Relaxed structures: Sc2GeSiO7

In Sc2GeSiO7, every Sc atom was replaced by Al, Ga or Y. Each began in the structure of Sc2GeSiO7, and the atoms and the lattice relaxed within its symmetry.

Al2GeSiO7 (Cm), held on the lattice of Sc2GeSiO7, relaxed in PBE (VASP):
{"group": "Cm", "cell": {"a": 6.569, "b": 8.702, "c": 4.863, "beta": 102.77}, "sites": [["Al", "4b", 0.4586, 0.1937, 0.0138], ["Ge", "2a", 0.2505, 0, 0.404], ["O", "2a", 0.0727, 0.5, 0.3173], ["O", "2a", 0.3991, 0, 0.7827], ["O", "2a", 0.484, 0.5, 0.4256], ["O", "4b", 0.2301, 0.1788, 0.1891], ["O", "4b", 0.3102, 0.3409, 0.7847], ["Si", "2a", 0.2958, 0.5, 0.595]]}
